GeZr2SnO8 (Amm2)

GeZr2SnO8 was built from HfZr2TiO8 (Amm2; itself made from HfO2 by substitution) by replacing Ti by Sn, then replacing Hf by Ge.

How was it computed?
Structure relaxed by PBEsol in the program VASP. Also run on that structure: the hybrid HSE06@PBE (GPAW). Relaxed separately: the machine-learned potential MACE-MPA-0.

Computing times, on virtual CPUs of a shared server
Method | k-points | One run
PBEsol (VASP) | 10×6×6 | not given
HSE06@PBE (GPAW) | 6×3×3 | 4.9 min on 8 CPUs
MACE-MPA-0 | n/a | under 1 s on 1 CPU
One run is the wall time to compute the 12-atom cell from scratch, at fixed geometry with those k-points, plus any analysis of its bands, orbitals and charges, which differs between methods.

A machine-learned potential finds that this structure, once disturbed, distorts and gains at least 40 meV per atom.

Where are the atoms?
data_GeZr2SnO8
_symmetry_space_group_name_H-M 'Amm2'
_symmetry_Int_Tables_number 38
_cell_length_a 3.576
_cell_length_b 6.887
_cell_length_c 10.741
_cell_angle_alpha 90
_cell_angle_beta 90
_cell_angle_gamma 90
loop_
_atom_site_label
_atom_site_fract_x
_atom_site_fract_y
_atom_site_fract_z
O1 0.5 0 0.3289
O2 0 0.2256 0.4156
O3 0 0.2793 0.1587
O4 0.5 0 0.0916
O5 0.5 0 0.8491
O6 0.5 0 0.5783
Sn1 0 0 0.9916
Zr1 0.5 0.2475 0.2467
Ge1 0 0 0.5184

Zr has 8 O at 1.92 to 2.55 Å; Sn has 8 O at 2.06 to 2.63 Å; Ge has 6 O at 1.90 to 2.14 Å.

What is known of its stability?
At 0 K, MACE-MPA-0 finds it unstable against strain.

What does the calculation predict?
Method | Band gap (eV) | Formation energy (eV/atom) | Volume per atom (Å³) | Harmonic-mean electron mass (m_e)
PBEsol | 1.60 | −2.516 | 11.02 | 0.303
HSE06@PBE | 3.15 | n/a | n/a | n/a
MACE-MPA-0 | n/a | −2.503 | 11.55 | n/a

In PBEsol the gap is nearly direct; the valence edge is mainly O p.